Monoclinic Cu3Co4Ru from first principles

This crystal was modelled from Rh3Co5 (C2/m; itself made from Co by substitution) by replacing 20% of the Co by Ru in an ordered pattern, then replacing Rh by Cu.

Structure relaxed by PBEsol in a DFT program. Also run on that structure: the hybrid HSE06. Relaxed separately: the machine-learned potential PET-OMat-S and r2SCAN.

Computing times, on virtual CPUs of a shared AMD EPYC server
Method | k-points | One run
PBEsol | 14×8×14 | 1.9 min on 6 CPUs
r2SCAN | 14×8×14 | 2.3 min on 4 CPUs
HSE06 | 11×7×11 | 3.6 min on 16 CPUs
HSEsol | 11×7×11 | 3.6 min on 16 CPUs
PET-OMat-S | n/a | under 1 s on 1 CPU
One run is the wall time to compute the 8-atom cell from scratch, at fixed geometry with those k-points, plus any analysis of its bands, orbitals and charges, which differs between methods.

HSE06 tends to make a metal's bands too wide and its moments too large, so a GGA is often nearer to measurement. The density of states is a broadened average over interpolated bands, and can be 20% or more from the value at the Fermi level itself. Bulk Cu3Co4Ru was computed with parallel spins. At its relaxed geometry under PBEsol, one antiparallel start ends about 35 meV per magnetic atom higher, and no other order was tried.

Property | PBEsol | HSE06 | PET-OMat-S | r2SCAN
Formation energy (eV/atom) | 0.192 | n/a | 0.193 | 0.175
Spin moment per atom (μB) | 0.84 | 1.11 | n/a | 0.97
Volume per atom (Å³) | 11.22 | n/a | 11.67 | 11.58
Bulk modulus (GPa) | n/a | n/a | 170 | n/a
Density of states at E_F (states/eV per atom) | 0.97 | 0.25 | n/a | 0.68

It has no band gap in PBEsol, and the states at the Fermi level are mainly Co d. It has none in HSE06 or HSEsol either.

At 0 K, PET-OMat-S finds no imaginary vibration in a supercell of 64 atoms. In PBEsol it is unstable against its elements.

The crystal is monoclinic (Cm). Its primitive cell in POSCAR format:
Cu3Co4Ru
1.0
0 2.4953 0
-0.4305 0 4.3668
8.2467 -1.2477 -0.0903
Ru Co Cu
1 4 3
Direct
0.7528 0.7419 0.5057
0.2468 0.248 0.4936
0.6259 0.358 0.2518
0.3766 0.643 0.7532
0.4988 0.9987 0.9976
0.0009 0.4981 0.0018
0.1219 0.8662 0.2437
0.8763 0.1462 0.7526